FeGa (P213)

This crystal was derived from MnSi (P213) by replacing Mn by Fe, then replacing Si by Ga.

The geometry is from PBEsol (VASP, 500 eV cutoff) under symmetry constraints. Single-point runs followed with LDA (Quantum ESPRESSO). Values from the machine-learned potential PET-OMat-S follow a separate relaxation.

Computing times, on virtual CPUs of a shared server
Method | k-points | One run
PBEsol (VASP) | 8×8×8 | not given
LDA (Quantum ESPRESSO) | 8×8×8 | 3.2 min on 8 CPUs
PET-OMat-S | n/a | under 1 s on 1 CPU
One run is the wall time to compute the 8-atom cell from scratch, at fixed geometry with those k-points, plus any analysis of its bands, orbitals and charges, which differs between methods.

The density of states is a broadened average over interpolated bands, and can be 20% or more from the value at the Fermi level itself. Bulk FeGa was computed with parallel spins. At its relaxed geometry under PBEsol, one antiparallel start ends about 125 meV per magnetic atom higher, and no other order was tried.

The crystal is cubic (P213). Its primitive cell in POSCAR format:
FeGa
1.0
2.6845 3.7964 0
2.6845 -1.8982 3.2878
2.6845 -1.8982 -3.2878
Ga Fe
4 4
Direct
0.6541 0.8459 0.1541
0.8459 0.1541 0.6541
0.1541 0.6541 0.8459
0.3459 0.3459 0.3459
0.3587 0.1413 0.8587
0.1413 0.8587 0.3587
0.8587 0.3587 0.1413
0.6413 0.6413 0.6413

At 0 K, PET-OMat-S finds a vibration that is very soft or unstable.

Formation energy (eV/atom): PBEsol gives −0.125, PET-OMat-S gives −0.059
Spin moment per atom (μB): PBEsol gives 0.92, LDA gives 0.87
Volume per atom (Å³): PBEsol gives 12.57, PET-OMat-S gives 13.25
Density of states at E_F (states/eV per atom): PBEsol gives 0.82, LDA gives 0.89

It has no band gap in PBEsol, and the states at the Fermi level are mainly Fe d.